Computed properties of ScHfPtZn (P4mm)

This crystal was derived from ScHfRhZn (P4mm) by replacing Rh by Pt.

PBEsol: plane-wave DFT (our DFT code), gave the structure
PET-OMAD-S: machine-learned potential, relaxed for itself

Computing times, on virtual CPUs of a shared AMD EPYC server
Method | k-points | One run
PBEsol (our DFT code) | 11×11×5 | 21 s on 1 CPU
r2SCAN (our DFT code) | 11×11×5 | 39 s on 1 CPU
MN15-L (VASP) | 11×11×5 | not given
HSE06 (our DFT code) | 9×9×4 | 60 s on 2 CPUs
PET-OMAD-S | n/a | under 1 s on 1 CPU
One run is the wall time to compute the 4-atom cell from scratch, at fixed geometry with those k-points, plus any analysis of its bands, orbitals and charges, which differs between methods.

The plasma energy is the unscreened one, from the bands' slopes on the Fermi surface, which was sampled on a fine grid of its own, and not on the k-mesh. It is not the plasmon's energy, which is shifted by transitions between bands. Among metals that have been measured, Drude fits to optical data mostly come within 10% of such values for simple and noble metals. They are up to about 40% lower for transition metals and their compounds, and lower still for strongly correlated ones. The mean over directions is a root mean square. Spin-orbit coupling can matter with Hf and Pt: in tests on metals with 5d elements, it lowered the plasma energy by 5% typically and 17% at most. The resistivity is only the part that phonons cause in a perfect, ordered crystal, by the Boltzmann equation with harmonic phonons and no thermal expansion. In tests, half of 74 compounds measured 1.1 to 2 times r2SCAN's value, or 1.2 to 2.1 times PBEsol's, in part from their defects. A quarter measured more, carbides often several times as much, and a few about a third less than was computed. Spin-orbit coupling is left out, and can matter with Hf or Pt: in tests with Ta, W, Re, Ir and Pt, leaving it out put the resistivity 4 to 36% low. The mean over directions is the inverse of the mean conductivity, and is near a polycrystal's value.

The crystal is tetragonal (P4mm). Its primitive cell in fractional coordinates:
a, b, c = 3.296, 3.296, 6.461 Å; α, β, γ = 90°, 90°, 90°
Sc 0 0 0.9967
Zn 0.5 0.5 0.7448
Pt 0.5 0.5 0.2514
Hf 0 0 0.4941

At 0 K, PBEsol finds no imaginary vibration in a supercell of 128 atoms, though r2SCAN in our DFT code finds an imaginary vibration in a supercell of 128 atoms, which may only come from too few k-points.

Formation energy (eV/atom): PBEsol gives −0.718, PET-OMAD-S gives −0.715
Volume per atom (Å³): PBEsol gives 17.54, PET-OMAD-S gives 17.68
Resistivity from phonons at 300 K (mean over directions), in μΩ cm: PBEsol gives 46.4
Drude plasma energy (mean over directions), in eV: PBEsol gives 3.80

It has no band gap in PBEsol. It has none in HSE06 either.